Relaxed structures: NaFeO2

One point defect at a time was put into NaFeO2: Na vacancy; Fe vacancy. The perfect cell has 32 atoms. Its lattice was held, and the atoms relaxed.

NaFeO2 (C2/m), spin-polarized, relaxed in PBEsol (Quantum ESPRESSO):
{"group": "C2/m", "cell": {"a": 5.308, "b": 2.978, "c": 5.608, "beta": 108.58}, "sites": [["Fe", "2d", 0, 0.5, 0.5], ["Na", "2a", 0, 0, 0], ["O", "4i", 0.2296, 0, 0.6989]]}

A neutral Na vacancy in NaFeO2 (C2/m), 32-atom cell, spin-polarized, relaxed in PBEsol (Quantum ESPRESSO):
{"group": "C2/m", "cell": {"a": 10.615, "b": 11.911, "c": 6.375, "beta": 123.52}, "sites": [["Fe", "2c", 0, 0, 0.5], ["Fe", "2d", 0, 0.5, 0.5], ["Fe", "4h", 0, 0.2539, 0.5], ["Fe", "8j", 0.2449, 0.1256, 0.4939], ["Na", "2b", 0, 0.5, 0], ["Na", "4g", 0, 0.245, 0], ["Na", "8j", 0.2418, 0.1219, 0.9975], ["O", "4i", 0.2099, 0.5, 0.6745], ["O", "4i", 0.2343, 0, 0.6947], ["O", "8j", 0.0104, 0.3779, 0.3036], ["O", "8j", 0.0194, 0.1296, 0.3133], ["O", "8j", 0.239, 0.2528, 0.7016]]}

A neutral Fe vacancy in NaFeO2 (C2/m), 32-atom cell, spin-polarized, relaxed in PBEsol (Quantum ESPRESSO):
{"group": "C2/m", "cell": {"a": 10.615, "b": 11.911, "c": 6.375, "beta": 123.52}, "sites": [["Fe", "2d", 0, 0.5, 0.5], ["Fe", "4h", 0, 0.2515, 0.5], ["Fe", "8j", 0.2384, 0.1214, 0.4824], ["Na", "2a", 0, 0, 0], ["Na", "2b", 0, 0.5, 0], ["Na", "4g", 0, 0.2651, 0], ["Na", "8j", 0.2377, 0.1222, 0.9745], ["O", "4i", 0.248, 0.5, 0.7219], ["O", "4i", 0.2484, 0.5, 0.3085], ["O", "8j", 0.0158, 0.3806, 0.3168], ["O", "8j", 0.0216, 0.1534, 0.304], ["O", "8j", 0.2205, 0.2572, 0.6902]]}
